Relaxed structures: Nb6Mn3O11

One point defect at a time was put into Nb6Mn3O11: O vacancy (next to 4 Nb); O vacancy (next to 2 Mn and 2 Nb); Nb interstitial. The perfect cell has 40 atoms. Its lattice was held, and the atoms relaxed.

Nb6Mn3O11 (P-3m1), spin-polarized, not the ground state, relaxed in r2SCAN:
{"group": "P-3m1", "cell": {"a": 6.08, "c": 7.628}, "sites": [["Mn", "1a", 0, 0, 0], ["Mn", "2d", "1/3", "2/3", 0.9322], ["Nb", "6i", 0.1543, 0.3086, 0.3509], ["O", "2d", "1/3", "2/3", 0.1959], ["O", "3f", 0, 0.5, 0.5], ["O", "6i", 0.157, 0.3141, 0.8166]]}

Nb6Mn3O11 (P-3m1), spin-polarized, not the ground state, relaxed in PBEsol:
{"group": "P-3m1", "cell": {"a": 6.037, "c": 7.569}, "sites": [["Mn", "1a", 0, 0, 0], ["Mn", "2d", "1/3", "2/3", 0.0674], ["Nb", "6i", 0.1551, 0.3101, 0.6502], ["O", "2d", "1/3", "2/3", 0.8062], ["O", "3f", 0, 0.5, 0.5], ["O", "6i", 0.1583, 0.3165, 0.1824]]}

A neutral O vacancy (next to 4 Nb) in Nb6Mn3O11 (P-3m1), 40-atom cell, spin-polarized, not the ground state, relaxed in r2SCAN:
{"group": "C2/m", "cell": {"a": 10.532, "b": 6.08, "c": 15.256, "beta": 90.0}, "sites": [["Mn", "4i", 0.0024, 0, 0.2498], ["Mn", "4i", 0.164, 0.5, 0.7159], ["Mn", "4i", 0.1675, 0.5, 0.2159], ["Nb", "4i", 0.1541, 0, 0.5747], ["Nb", "4i", 0.1546, 0, 0.0744], ["Nb", "8j", 0.077, 0.2315, 0.9254], ["Nb", "8j", 0.0785, 0.2322, 0.4249], ["O", "2b", 0, 0.5, 0], ["O", "4e", 0.25, 0.25, 0], ["O", "4f", 0.25, 0.25, 0.5], ["O", "4i", 0.1565, 0, 0.8416], ["O", "4i", 0.1599, 0, 0.3401], ["O", "4i", 0.1655, 0.5, 0.3483], ["O", "4i", 0.1663, 0.5, 0.8481], ["O", "8j", 0.0766, 0.2337, 0.6589], ["O", "8j", 0.079, 0.2363, 0.158]]}

A neutral O vacancy (next to 4 Nb) in Nb6Mn3O11 (P-3m1), 40-atom cell, spin-polarized, not the ground state, relaxed in PBEsol:
{"group": "C2/m", "cell": {"a": 10.457, "b": 6.037, "c": 15.137, "beta": 90.0}, "sites": [["Mn", "4i", 0.0033, 0, 0.7502], ["Mn", "4i", 0.1632, 0.5, 0.2151], ["Mn", "4i", 0.1675, 0.5, 0.7164], ["Nb", "4i", 0.1543, 0, 0.0752], ["Nb", "4i", 0.1554, 0, 0.5751], ["Nb", "8j", 0.0775, 0.2327, 0.4247], ["Nb", "8j", 0.0793, 0.2339, 0.9249], ["O", "2d", 0, 0.5, 0.5], ["O", "4e", 0.25, 0.25, 0], ["O", "4f", 0.25, 0.25, 0.5], ["O", "4i", 0.1579, 0, 0.3412], ["O", "4i", 0.1615, 0, 0.8396], ["O", "4i", 0.1662, 0.5, 0.8472], ["O", "4i", 0.1664, 0.5, 0.3464], ["O", "8j", 0.0762, 0.2337, 0.1606], ["O", "8j", 0.0795, 0.2376, 0.6587]]}

A neutral O vacancy (next to 2 Mn and 2 Nb) in Nb6Mn3O11 (P-3m1), 40-atom cell, spin-polarized, not the ground state, relaxed in r2SCAN:
39
Lattice="6.0804 0 0 -3.0402 5.2658 0 0 0 15.2565" pbc="T T T"
Mn -2.999 5.242 0.07
Mn -0.205 3.629 0.611
O 0.02 1.677 1.364
O 1.598 4.41 1.364
O 3.044 1.753 1.494
Nb 1.415 0.813 2.624
Nb 4.686 0.805 2.641
Nb 3.043 3.634 2.624
O 3.058 0.01 3.781
O 1.522 2.632 3.813
O 4.561 2.613 3.781
Nb 0.019 1.614 4.92
Nb -1.608 4.439 4.91
Nb 1.652 4.443 4.92
O 0.015 3.502 6.114
O 1.45 0.807 6.197
O 4.668 0.816 6.205
O 3.066 3.607 6.197
Mn 3.053 1.748 7.1
Mn -3.031 5.26 7.621
Mn -0.001 3.511 8.141
O -0.005 1.653 9.034
O -1.612 4.441 9.037
O 1.606 4.443 9.034
O 3.037 1.757 9.122
Nb 1.401 0.817 10.319
Nb 4.669 0.815 10.321
Nb 3.033 3.644 10.319
O 3.036 0.006 11.463
O 1.516 2.635 11.465
O 4.553 2.633 11.463
Nb -0.006 1.629 12.612
Nb -1.635 4.455 12.599
Nb 1.626 4.457 12.612
O -0.019 3.521 13.825
O 1.425 0.824 13.876
O 4.673 0.813 13.909
O 3.039 3.62 13.876
Mn 3.038 1.757 14.735

A neutral O vacancy (next to 2 Mn and 2 Nb) in Nb6Mn3O11 (P-3m1), 40-atom cell, spin-polarized, not the ground state, relaxed in PBEsol:
39
Lattice="6.0372 0 0 -3.0186 5.2283 0 0 0 15.1371" pbc="T T T"
Mn -2.984 5.208 0.112
Mn -0.192 3.596 0.613
O 0.014 1.682 1.318
O 1.569 4.375 1.318
O 3.02 1.742 1.469
Nb 1.412 0.806 2.586
Nb 4.647 0.803 2.611
Nb 3.027 3.602 2.586
O 3.05 0.005 3.744
O 4.539 2.584 3.744
O 1.525 2.605 3.755
Nb 0.027 1.603 4.875
Nb -1.577 4.396 4.862
Nb 1.644 4.403 4.875
O 1.462 0.8 6.148
O 0.028 3.469 6.075
O 3.057 3.562 6.148
O 4.638 0.808 6.168
Mn 3.043 1.729 7.033
Mn -3.005 5.22 7.545
Mn -0.004 3.488 8.065
O -0.01 1.655 8.962
O 3.01 1.748 9.03
O -1.596 4.407 8.964
O 1.58 4.41 8.962
Nb 1.393 0.82 10.234
Nb 4.622 0.817 10.237
Nb 3.005 3.612 10.234
O 3.008 0.013 11.385
O 1.499 2.62 11.386
O 4.511 2.617 11.385
Nb -0.013 1.631 12.533
Nb -1.625 4.423 12.519
Nb 1.6 4.425 12.533
O -0.033 3.505 13.745
O 1.411 0.824 13.792
O 4.627 0.814 13.82
O 3.01 3.595 13.792
Mn 3.015 1.745 14.632

A neutral Nb interstitial in Nb6Mn3O11 (P-3m1), 40-atom cell, spin-polarized, not the ground state, relaxed in r2SCAN:
{"group": "P3m1", "cell": {"a": 6.08, "c": 15.256}, "sites": [["Mn", "1a", 0, 0, 0.5], ["Mn", "1a", 0, 0, 0.9994], ["Mn", "1b", "1/3", "2/3", 0.0337], ["Mn", "1b", "1/3", "2/3", 0.5343], ["Mn", "1c", "2/3", "1/3", 0.4855], ["Mn", "1c", "2/3", "1/3", 0.966], ["Nb", "1c", "2/3", "1/3", 0.3187], ["Nb", "3d", 0.1544, 0.3088, 0.8261], ["Nb", "3d", 0.1547, 0.3094, 0.3223], ["Nb", "3d", 0.3059, 0.1529, 0.1726], ["Nb", "3d", 0.3062, 0.1531, 0.6785], ["O", "1b", "1/3", "2/3", 0.4005], ["O", "1b", "1/3", "2/3", 0.9019], ["O", "1c", "2/3", "1/3", 0.0974], ["O", "1c", "2/3", "1/3", 0.6087], ["O", "3d", 0.0002, 0.5001, 0.7514], ["O", "3d", 0.0232, 0.5116, 0.2436], ["O", "3d", 0.1562, 0.3125, 0.5915], ["O", "3d", 0.1572, 0.3143, 0.0886], ["O", "3d", 0.3157, 0.1578, 0.909], ["O", "3d", 0.3325, 0.1663, 0.4102]]}

A neutral Nb interstitial in Nb6Mn3O11 (P-3m1), 40-atom cell, spin-polarized, not the ground state, relaxed in PBEsol:
{"group": "P3m1", "cell": {"a": 6.037, "c": 15.137}, "sites": [["Mn", "1a", 0, 0, 0.5003], ["Mn", "1a", 0, 0, 0.9988], ["Mn", "1b", "1/3", "2/3", 0.0335], ["Mn", "1b", "1/3", "2/3", 0.5353], ["Mn", "1c", "2/3", "1/3", 0.486], ["Mn", "1c", "2/3", "1/3", 0.9643], ["Nb", "1c", "2/3", "1/3", 0.3182], ["Nb", "3d", 0.1551, 0.3102, 0.8267], ["Nb", "3d", 0.1563, 0.3126, 0.3236], ["Nb", "3d", 0.3072, 0.1536, 0.6783], ["Nb", "3d", 0.31, 0.155, 0.1717], ["O", "1b", "1/3", "2/3", 0.4025], ["O", "1b", "1/3", "2/3", 0.9035], ["O", "1c", "2/3", "1/3", 0.0941], ["O", "1c", "2/3", "1/3", 0.6084], ["O", "3d", 0.0257, 0.5129, 0.2427], ["O", "3d", 0.1572, 0.3144, 0.5913], ["O", "3d", 0.1576, 0.3151, 0.0876], ["O", "3d", 0.3166, 0.1583, 0.9102], ["O", "3d", 0.3353, 0.1676, 0.4101], ["O", "3d", 0.5002, 0.0005, 0.7519]]}
